Relaxed structures: Cu2ZnSnO4

In Cu2ZnSnO4, every Sn atom was replaced by Si or Pb. Each began in the structure of Cu2ZnSnO4, and the atoms and the lattice relaxed within its symmetry.

Cu2ZnSnO4 (C2/m), relaxed in r2SCAN:
{"group": "C2/m", "cell": {"a": 11.697, "b": 3.159, "c": 5.459, "beta": 99.78}, "sites": [["Cu", "4i", 0.2454, 0, 0.2671], ["O", "4i", 0.0865, 0, 0.2055], ["O", "4i", 0.0945, 0.5, 0.6885], ["Sn", "2c", 0, 0, 0.5], ["Zn", "2b", 0, 0.5, 0]]}

Cu2ZnSnO4 (C2/m), relaxed in PBEsol:
{"group": "C2/m", "cell": {"a": 11.67, "b": 3.162, "c": 5.458, "beta": 99.93}, "sites": [["Cu", "4i", 0.2453, 0, 0.2712], ["O", "4i", 0.0868, 0, 0.2043], ["O", "4i", 0.0952, 0.5, 0.691], ["Sn", "2c", 0, 0, 0.5], ["Zn", "2b", 0, 0.5, 0]]}

Cu2ZnSnO4 (C2/m), relaxed in r2SCAN+D3(BJ):
{"group": "C2/m", "cell": {"a": 11.678, "b": 3.145, "c": 5.422, "beta": 99.64}, "sites": [["Cu", "4i", 0.2456, 0, 0.2656], ["O", "4i", 0.087, 0, 0.2047], ["O", "4i", 0.0944, 0.5, 0.6893], ["Sn", "2c", 0, 0, 0.5], ["Zn", "2b", 0, 0.5, 0]]}

Cu2ZnSiO4 (C2/m), relaxed in r2SCAN+D3(BJ):
{"group": "C2/m", "cell": {"a": 11.339, "b": 2.802, "c": 5.188, "beta": 97.89}, "sites": [["Cu", "4i", 0.248, 0, 0.2816], ["O", "4i", 0.0841, 0, 0.2403], ["O", "4i", 0.0865, 0.5, 0.6599], ["Si", "2c", 0, 0, 0.5], ["Zn", "2b", 0, 0.5, 0]]}

Cu2ZnPbO4 (C2/m), relaxed in PBEsol:
{"group": "C2/m", "cell": {"a": 11.68, "b": 3.311, "c": 5.566, "beta": 98.39}, "sites": [["Cu", "4i", 0.2459, 0, 0.2334], ["O", "4i", 0.0903, 0, 0.1834], ["O", "4i", 0.0977, 0.5, 0.712], ["Pb", "2c", 0, 0, 0.5], ["Zn", "2b", 0, 0.5, 0]]}

Cu2ZnPbO4 (C2/m), held on the lattice of Cu2ZnSnO4, relaxed in r2SCAN:
{"group": "C2/m", "cell": {"a": 11.699, "b": 3.159, "c": 5.461, "beta": 99.83}, "sites": [["Cu", "4i", 0.2449, 0, 0.2398], ["O", "4i", 0.0896, 0, 0.1912], ["O", "4i", 0.0991, 0.5, 0.7164], ["Pb", "2c", 0, 0, 0.5], ["Zn", "2b", 0, 0.5, 0]]}

Cu2ZnPbO4 (C2/m), held on the lattice of Cu2ZnSnO4, relaxed in PBEsol:
{"group": "C2/m", "cell": {"a": 11.67, "b": 3.162, "c": 5.459, "beta": 99.94}, "sites": [["Cu", "4i", 0.2448, 0, 0.2368], ["O", "4i", 0.09, 0, 0.1888], ["O", "4i", 0.0999, 0.5, 0.7196], ["Pb", "2c", 0, 0, 0.5], ["Zn", "2b", 0, 0.5, 0]]}
